Crystal record: LiAgH2 (R-3m)

This crystal was modelled from LiAgF2 (R-3m; itself made from LiF by substitution) by replacing F by H.

How was it computed?
The geometry is from PBEsol (Quantum ESPRESSO, 80 Ry cutoff) under symmetry constraints. Single-point runs followed with the hybrid HSE06@PBE (GPAW) and LAK (VASP). Values from the machine-learned potential PET-MAD-S 1.6 follow a separate relaxation.

Computing times, on virtual CPUs of a shared server
Method | k-points | One run
PBEsol (Quantum ESPRESSO) | 13×13×13 | 2.2 min on 1 CPU
LAK (VASP) | 13×13×13 | not given
HSE06@PBE (GPAW) | 7×7×7 | not given
PET-MAD-S 1.6 | n/a | under 1 s on 1 CPU
One run is the wall time to compute the 4-atom cell from scratch, at fixed geometry with those k-points, plus any analysis of its bands, orbitals and charges, which differs between methods.

A machine-learned potential finds that this structure, once disturbed, distorts and gains at least 101 meV per atom.

Where are the atoms?
Trigonal, R-3m (No. 166, hexagonal axes), with a = 2.957 Å, c = 14.393 Å
Li 3b (0, 0, 1/2)
H 6c (0, 0, 0.2469)
Ag 3a (0, 0, 0)

Li has 6 H at 2.06 Å; Ag has 6 H at 2.11 Å.

What does the calculation predict?
Property | Method and value
Band gap (eV) | PBEsol gives 0.17, HSE06@PBE gives 1.04, LAK gives 1.02
Formation energy (eV/atom) | PBEsol gives −0.074, PET-MAD-S 1.6 gives −0.024
Volume per atom (Å³) | PBEsol gives 9.08, PET-MAD-S 1.6 gives 9.46
Highest TO phonon at Γ (cm⁻¹) | PBEsol gives 947, PET-MAD-S 1.6 gives 940

The PBEsol gap is so narrow that the bands may be crossed or inverted. Local-orbital LDA in the program SIESTA disagrees on the formation energy, giving −0.220 eV/atom.

What is known of its stability?
At 0 K, PBEsol finds it unstable, with imaginary vibration at the zone centre (down to 362i cm⁻¹).